Relaxed structures: NaAuPbSe2

In NaAuPbSe2, every Pb atom was replaced by Ge, Sr, Sn or Ba. Each began in the structure of NaAuPbSe2, and the atoms and the lattice relaxed within its symmetry.

NaAuPbSe2 (P2/c), relaxed in OFR2 (VASP):
{"group": "P2/c", "cell": {"a": 7.229, "b": 4.795, "c": 7.792, "beta": 101.24}, "sites": [["Au", "2a", 0, 0, 0], ["Na", "2e", 0, 0.4906, 0.75], ["Pb", "2f", 0.5, 0.1579, 0.25], ["Se", "4g", 0.2824, 0.2833, 0.5466]]}

NaAuGeSe2 (P2/c), relaxed in PBEsol (our DFT code):
{"group": "P2/c", "cell": {"a": 7.033, "b": 4.77, "c": 7.395, "beta": 100.19}, "sites": [["Au", "2a", 0, 0, 0], ["Ge", "2f", 0.5, 0.1359, 0.25], ["Na", "2e", 0, 0.4987, 0.75], ["Se", "4g", 0.3024, 0.2512, 0.5575]]}

NaAuGeSe2 (P2/c), relaxed in OFR2 (VASP):
{"group": "P2/c", "cell": {"a": 7.035, "b": 4.796, "c": 7.349, "beta": 100.31}, "sites": [["Au", "2a", 0, 0, 0], ["Ge", "2f", 0.5, 0.1225, 0.25], ["Na", "2e", 0, 0.4965, 0.75], ["Se", "4g", 0.3002, 0.2568, 0.5569]]}

NaAuSrSe2 (P2/c), relaxed in PBEsol (our DFT code):
{"group": "P2/c", "cell": {"a": 7.138, "b": 4.804, "c": 8.01, "beta": 103.39}, "sites": [["Au", "2a", 0, 0, 0], ["Na", "2e", 0, 0.4715, 0.75], ["Se", "4g", 0.2839, 0.2902, 0.5388], ["Sr", "2f", 0.5, 0.1977, 0.25]]}

NaAuSrSe2 (P2/c), relaxed in OFR2 (VASP):
{"group": "P2/c", "cell": {"a": 7.188, "b": 4.789, "c": 7.934, "beta": 103.18}, "sites": [["Au", "2a", 0, 0, 0], ["Na", "2e", 0, 0.4731, 0.75], ["Se", "4g", 0.2822, 0.2918, 0.5392], ["Sr", "2f", 0.5, 0.1984, 0.25]]}

NaAuSnSe2 (P2/c), relaxed in PBEsol (our DFT code):
{"group": "P2/c", "cell": {"a": 7.211, "b": 4.808, "c": 7.722, "beta": 101.22}, "sites": [["Au", "2a", 0, 0, 0], ["Na", "2e", 0, 0.4936, 0.75], ["Se", "4g", 0.2889, 0.2668, 0.5523], ["Sn", "2f", 0.5, 0.1559, 0.25]]}

NaAuSnSe2 (P2/c), relaxed in OFR2 (VASP):
{"group": "P2/c", "cell": {"a": 7.232, "b": 4.819, "c": 7.641, "beta": 101.01}, "sites": [["Au", "2a", 0, 0, 0], ["Na", "2e", 0, 0.4951, 0.75], ["Se", "4g", 0.2872, 0.269, 0.5535], ["Sn", "2f", 0.5, 0.1498, 0.25]]}

NaAuBaSe2 (P2/c), relaxed in PBEsol (our DFT code):
{"group": "P2/c", "cell": {"a": 7.258, "b": 5.0, "c": 8.245, "beta": 104.18}, "sites": [["Au", "2a", 0, 0, 0], ["Ba", "2f", 0.5, 0.2002, 0.25], ["Na", "2e", 0, 0.4614, 0.75], ["Se", "4g", 0.2714, 0.2944, 0.5384]]}

NaAuBaSe2 (P2/c), relaxed in OFR2 (VASP):
{"group": "P2/c", "cell": {"a": 7.273, "b": 4.998, "c": 8.167, "beta": 104.08}, "sites": [["Au", "2a", 0, 0, 0], ["Ba", "2f", 0.5, 0.1988, 0.25], ["Na", "2e", 0, 0.4634, 0.75], ["Se", "4g", 0.2701, 0.2973, 0.5387]]}

NaAuBaSe2 (P2/c), held on the lattice of NaAuPbSe2, relaxed in r2SCAN (our DFT code):
{"group": "P2/c", "cell": {"a": 7.324, "b": 4.899, "c": 7.861, "beta": 101.3}, "sites": [["Au", "2a", 0, 0, 0], ["Ba", "2f", 0.5, 0.1976, 0.25], ["Na", "2e", 0, 0.4824, 0.75], ["Se", "4g", 0.2662, 0.3021, 0.5469]]}

NaAuBaSe2 (P2/c), held on the lattice of NaAuPbSe2, relaxed in PBEsol (our DFT code):
{"group": "P2/c", "cell": {"a": 7.212, "b": 4.805, "c": 7.87, "beta": 101.49}, "sites": [["Au", "2a", 0, 0, 0], ["Ba", "2f", 0.5, 0.1923, 0.25], ["Na", "2e", 0, 0.4807, 0.75], ["Se", "4g", 0.2692, 0.3074, 0.5447]]}

NaAuBaSe2 (P2/c), held on the lattice of NaAuPbSe2, relaxed in OFR2 (VASP):
{"group": "P2/c", "cell": {"a": 7.226, "b": 4.798, "c": 7.791, "beta": 101.23}, "sites": [["Au", "2a", 0, 0, 0], ["Ba", "2f", 0.5, 0.1903, 0.25], ["Na", "2e", 0, 0.4852, 0.75], ["Se", "4g", 0.2681, 0.31, 0.5456]]}
